Relaxed structures: Sc2CuGa2

One point defect at a time was put into Sc2CuGa2: Cu-on-Sc antisite (10-fold site); Cu vacancy. The perfect cell has 30 atoms. Its lattice was held, and the atoms relaxed.

Sc2CuGa2 (C2/m), relaxed in r2SCAN+D3(BJ)-ATM:
{"group": "C2/m", "cell": {"a": 9.893, "b": 4.111, "c": 9.715, "beta": 117.0}, "sites": [["Cu", "4i", 0.2227, 0.5, 0.3449], ["Ga", "4i", 0.0264, 0.5, 0.8829], ["Ga", "4i", 0.1442, 0.5, 0.5673], ["Sc", "4i", 0.013, 0, 0.332], ["Sc", "4i", 0.1804, 0, 0.1039]]}

A neutral Cu-on-Sc antisite (10-fold site) in Sc2CuGa2 (C2/m), 30-atom cell, relaxed in r2SCAN:
30
Lattice="4.9674 -6.1919 -0.0128 -4.9674 -6.1919 0.0128 4.4133 0 -8.7057" pbc="T T T"
Cu 1.044 -6.192 -8.419
Sc 5.732 -8.188 -7.786
Sc 5.732 -4.196 -7.786
Ga 3.668 -10.294 -7.65
Ga 3.56 -6.192 -7.675
Ga 3.668 -2.09 -7.65
Sc 3.055 -8.257 -5.785
Sc -1.876 -6.192 -5.813
Sc 3.055 -4.127 -5.785
Cu 5.051 -6.192 -5.683
Cu 0.105 -8.288 -5.624
Cu 0.105 -4.096 -5.624
Ga 1.065 -6.192 -5.036
Ga 1.069 -10.343 -4.915
Ga 1.069 -2.041 -4.915
Ga 3.332 -10.321 -3.733
Ga 3.31 -6.192 -3.748
Ga 3.332 -2.062 -3.733
Cu 4.279 -8.241 -2.998
Cu -0.678 -6.192 -3.01
Cu 4.279 -4.142 -2.998
Sc 1.328 -8.276 -2.887
Sc 6.324 -6.192 -2.858
Sc 1.328 -4.107 -2.887
Ga 0.77 -10.286 -0.982
Ga 0.776 -6.192 -1.033
Ga 0.77 -2.098 -0.982
Sc -1.364 -8.23 -0.858
Sc 3.675 -6.192 -0.87
Sc -1.364 -4.154 -0.858

A neutral Cu-on-Sc antisite (10-fold site) in Sc2CuGa2 (C2/m), 30-atom cell, relaxed in PBEsol:
30
Lattice="4.9355 -6.1513 -0.0027 -4.9355 -6.1513 0.0027 4.3674 0 -8.6112" pbc="T T T"
Cu 0.821 -6.151 -7.908
Sc 5.676 -8.129 -7.711
Sc 5.676 -4.174 -7.711
Ga 3.623 -10.238 -7.582
Ga 3.482 -6.151 -7.59
Ga 3.623 -2.064 -7.582
Sc -1.882 -6.151 -5.784
Sc 3.026 -8.207 -5.736
Sc 3.026 -4.095 -5.736
Cu 0.117 -8.226 -5.625
Cu 5.007 -6.151 -5.633
Cu 0.117 -4.076 -5.625
Ga 1.071 -6.151 -5.027
Ga 1.051 -10.273 -4.868
Ga 1.051 -2.03 -4.868
Ga 3.329 -10.25 -3.721
Ga 3.276 -6.151 -3.711
Ga 3.329 -2.053 -3.721
Cu -0.663 -6.151 -3.012
Sc 1.331 -8.232 -2.859
Cu 4.254 -8.18 -2.947
Sc 1.331 -4.07 -2.859
Cu 4.254 -4.123 -2.947
Sc 6.299 -6.151 -2.835
Ga 0.798 -10.254 -0.968
Ga 0.755 -6.151 -1.037
Ga 0.798 -2.049 -0.968
Sc -1.343 -8.2 -0.868
Sc 3.623 -6.151 -0.861
Sc -1.343 -4.103 -0.868

A neutral Cu vacancy in Sc2CuGa2 (C2/m), 30-atom cell, relaxed in r2SCAN:
29
Lattice="4.9674 -6.1919 -0.0128 -4.9674 -6.1919 0.0128 4.4133 0 -8.7057" pbc="T T T"
Sc 5.737 -8.24 -7.797
Sc 0.767 -6.192 -7.844
Sc 5.737 -4.144 -7.797
Ga 3.656 -10.326 -7.679
Ga 3.591 -6.192 -7.692
Ga 3.656 -2.058 -7.679
Sc 3.103 -8.279 -5.8
Sc -1.879 -6.192 -5.814
Sc 3.103 -4.105 -5.8
Cu 5.084 -6.192 -5.713
Cu 0.129 -8.247 -5.648
Cu 0.129 -4.137 -5.648
Ga 1.139 -6.192 -5.042
Ga 1.105 -10.328 -4.94
Ga 1.105 -2.056 -4.94
Ga 3.385 -10.444 -3.732
Ga 3.312 -6.192 -3.739
Ga 3.385 -1.939 -3.732
Cu 4.259 -8.293 -3.029
Cu 4.259 -4.09 -3.029
Sc 1.323 -8.255 -2.915
Sc 6.26 -6.192 -2.91
Sc 1.323 -4.128 -2.915
Ga 0.777 -10.326 -1.037
Ga 0.757 -6.192 -1.017
Ga 0.777 -2.058 -1.037
Sc -1.341 -8.315 -0.88
Sc 3.59 -6.192 -0.906
Sc -1.341 -4.069 -0.88

A neutral Cu vacancy in Sc2CuGa2 (C2/m), 30-atom cell, relaxed in PBEsol:
29
Lattice="4.9355 -6.1513 -0.0027 -4.9355 -6.1513 0.0027 4.3674 0 -8.6112" pbc="T T T"
Sc 5.684 -8.197 -7.721
Sc 0.749 -6.151 -7.74
Sc 5.684 -4.105 -7.721
Ga 3.605 -10.256 -7.589
Ga 3.553 -6.151 -7.616
Ga 3.605 -2.046 -7.589
Sc -1.923 -6.151 -5.799
Sc 3.051 -8.216 -5.743
Cu 5.03 -6.151 -5.66
Sc 3.051 -4.086 -5.743
Cu 0.122 -8.201 -5.602
Cu 0.122 -4.102 -5.602
Ga 1.099 -10.265 -4.892
Ga 1.05 -6.151 -4.905
Ga 1.099 -2.038 -4.892
Ga -1.537 -8.017 -3.679
Ga 3.29 -6.151 -3.712
Ga -1.537 -4.286 -3.679
Cu 4.233 -8.255 -3.001
Cu 4.233 -4.048 -3.001
Sc 1.363 -8.242 -2.859
Sc 6.209 -6.151 -2.872
Sc 1.363 -4.061 -2.859
Ga 0.725 -6.151 -1.058
Ga 0.769 -10.273 -1.024
Ga 0.769 -2.029 -1.024
Sc -1.346 -8.265 -0.863
Sc 3.558 -6.151 -0.891
Sc -1.346 -4.038 -0.863

A neutral Cu vacancy in Sc2CuGa2 (C2/m), 30-atom cell, relaxed in r2SCAN+D3(BJ)-ATM:
29
Lattice="4.9463 -6.1672 -0.0109 -4.9463 -6.1672 0.0109 4.3913 0 -8.6654" pbc="T T T"
Sc 5.711 -8.209 -7.763
Sc 0.761 -6.167 -7.803
Sc 5.711 -4.126 -7.763
Ga 3.572 -6.167 -7.658
Ga 3.634 -10.284 -7.644
Ga 3.634 -2.05 -7.644
Sc 3.083 -8.245 -5.775
Sc -1.882 -6.167 -5.797
Sc 3.083 -4.089 -5.775
Cu 5.058 -6.167 -5.687
Cu 0.128 -8.216 -5.625
Cu 0.128 -4.118 -5.625
Ga 1.119 -6.167 -5.002
Ga 1.102 -10.288 -4.917
Ga 1.102 -2.046 -4.917
Ga 3.377 -10.415 -3.713
Ga 3.298 -6.167 -3.726
Ga 3.377 -1.919 -3.713
Cu 4.241 -8.263 -3.016
Cu 4.241 -4.072 -3.016
Sc 1.326 -8.227 -2.896
Sc 6.238 -6.167 -2.892
Sc 1.326 -4.107 -2.896
Ga 0.773 -10.287 -1.031
Ga 0.748 -6.167 -1.02
Ga 0.773 -2.048 -1.031
Sc -1.339 -8.28 -0.876
Sc 3.572 -6.167 -0.902
Sc -1.339 -4.054 -0.876
